Relaxed structures: Co2AgPd2Si5

In Co2AgPd2Si5, every Ag atom was replaced by Ge, Ru or Ir. Each began in the structure of Co2AgPd2Si5, and the atoms and the lattice relaxed within its symmetry.

Co2AgPd2Si5 (P4mm), unstable to distortion according to a learned potential, relaxed in r2SCAN (VASP):
{"group": "P4mm", "cell": {"a": 2.807, "c": 16.764}, "sites": [["Ag", "1a", 0, 0, 0.9879], ["Co", "1a", 0, 0, 0.4072], ["Co", "1a", 0, 0, 0.7727], ["Pd", "1a", 0, 0, 0.2339], ["Pd", "1a", 0, 0, 0.5988], ["Si", "1b", 0.5, 0.5, 0.1236], ["Si", "1b", 0.5, 0.5, 0.3304], ["Si", "1b", 0.5, 0.5, 0.4893], ["Si", "1b", 0.5, 0.5, 0.6981], ["Si", "1b", 0.5, 0.5, 0.8582]]}

Co2GePd2Si5 (P4mm), unstable to distortion according to a learned potential, relaxed in r2SCAN (VASP):
{"group": "P4mm", "cell": {"a": 2.856, "c": 15.98}, "sites": [["Co", "1a", 0, 0, 0.4056], ["Co", "1a", 0, 0, 0.7798], ["Ge", "1a", 0, 0, 0.9893], ["Pd", "1a", 0, 0, 0.2254], ["Pd", "1a", 0, 0, 0.5984], ["Si", "1b", 0.5, 0.5, 0.1186], ["Si", "1b", 0.5, 0.5, 0.3277], ["Si", "1b", 0.5, 0.5, 0.4891], ["Si", "1b", 0.5, 0.5, 0.7013], ["Si", "1b", 0.5, 0.5, 0.8648]]}

Co2GePd2Si5 (P4mm), held on the lattice of Co2AgPd2Si5, relaxed in PBEsol (VASP):
{"group": "P4mm", "cell": {"a": 2.803, "c": 16.548}, "sites": [["Co", "1a", 0, 0, 0.409], ["Co", "1a", 0, 0, 0.7828], ["Ge", "1a", 0, 0, 0.9901], ["Pd", "1a", 0, 0, 0.2213], ["Pd", "1a", 0, 0, 0.595], ["Si", "1b", 0.5, 0.5, 0.1177], ["Si", "1b", 0.5, 0.5, 0.3264], ["Si", "1b", 0.5, 0.5, 0.4903], ["Si", "1b", 0.5, 0.5, 0.7013], ["Si", "1b", 0.5, 0.5, 0.866]]}
